Relaxed structures: SrPdP

In SrPdP, every Pd atom was replaced by Ag or Pt. Each began in the structure of SrPdP, and the atoms and the lattice relaxed within its symmetry.

SrPdP (P-6m2), relaxed in mBEEF (VASP):
{"group": "P-6m2", "cell": {"a": 4.127, "c": 4.512}, "sites": [["P", "1f", "2/3", "1/3", 0.5], ["Pd", "1d", "1/3", "2/3", 0.5], ["Sr", "1a", 0, 0, 0]]}

SrAgP (P-6m2), relaxed in mBEEF (VASP):
{"group": "P-6m2", "cell": {"a": 4.369, "c": 4.334}, "sites": [["Ag", "1d", "1/3", "2/3", 0.5], ["P", "1f", "2/3", "1/3", 0.5], ["Sr", "1a", 0, 0, 0]]}

SrPtP (P-6m2), relaxed in r2SCAN (our DFT code):
{"group": "P-6m2", "cell": {"a": 4.099, "c": 4.532}, "sites": [["P", "1f", "2/3", "1/3", 0.5], ["Pt", "1d", "1/3", "2/3", 0.5], ["Sr", "1a", 0, 0, 0]]}

SrPtP (P-6m2), relaxed in PBEsol (our DFT code):
{"group": "P-6m2", "cell": {"a": 4.073, "c": 4.485}, "sites": [["P", "1f", "2/3", "1/3", 0.5], ["Pt", "1d", "1/3", "2/3", 0.5], ["Sr", "1a", 0, 0, 0]]}

SrPtP (P-6m2), relaxed in mBEEF (VASP):
{"group": "P-6m2", "cell": {"a": 4.08, "c": 4.573}, "sites": [["P", "1f", "2/3", "1/3", 0.5], ["Pt", "1d", "1/3", "2/3", 0.5], ["Sr", "1a", 0, 0, 0]]}

SrAgP (P-6m2), held on the lattice of SrPdP, relaxed in r2SCAN (our DFT code):
{"group": "P-6m2", "cell": {"a": 4.134, "c": 4.468}, "sites": [["Ag", "1d", "1/3", "2/3", 0.5], ["P", "1f", "2/3", "1/3", 0.5], ["Sr", "1a", 0, 0, 0]]}

SrAgP (P-6m2), held on the lattice of SrPdP, relaxed in PBEsol (our DFT code):
{"group": "P-6m2", "cell": {"a": 4.096, "c": 4.426}, "sites": [["Ag", "1d", "1/3", "2/3", 0.5], ["P", "1f", "2/3", "1/3", 0.5], ["Sr", "1a", 0, 0, 0]]}

SrAgP (P-6m2), held on the lattice of SrPdP, relaxed in mBEEF (VASP):
{"group": "P-6m2", "cell": {"a": 4.127, "c": 4.512}, "sites": [["Ag", "1d", "1/3", "2/3", 0.5], ["P", "1f", "2/3", "1/3", 0.5], ["Sr", "1a", 0, 0, 0]]}
